Relaxed structures: CuCrO2

Hydrostatic pressure was applied to CuCrO2. The atoms and the lattice relaxed at each pressure.

CuCrO2 (C2/m), at 5 GPa, spin-polarized, relaxed in PBEsol (VASP):
{"group": "C2/m", "cell": {"a": 4.817, "b": 2.919, "c": 5.958, "beta": 104.47}, "sites": [["Cr", "2d", 0, 0.5, 0.5], ["Cu", "2a", 0, 0, 0], ["O", "4i", 0.1018, 0, 0.3171]]}

CuCrO2 (C2/m), at 10 GPa, spin-polarized, relaxed in PBEsol (VASP):
{"group": "C2/m", "cell": {"a": 4.716, "b": 2.884, "c": 5.954, "beta": 103.87}, "sites": [["Cr", "2d", 0, 0.5, 0.5], ["Cu", "2a", 0, 0, 0], ["O", "4i", 0.1006, 0, 0.3149]]}

CuCrO2 (C2/m), at 20 GPa, spin-polarized, relaxed in PBEsol (VASP):
{"group": "C2/m", "cell": {"a": 4.548, "b": 2.822, "c": 5.947, "beta": 102.77}, "sites": [["Cr", "2d", 0, 0.5, 0.5], ["Cu", "2a", 0, 0, 0], ["O", "4i", 0.0992, 0, 0.311]]}
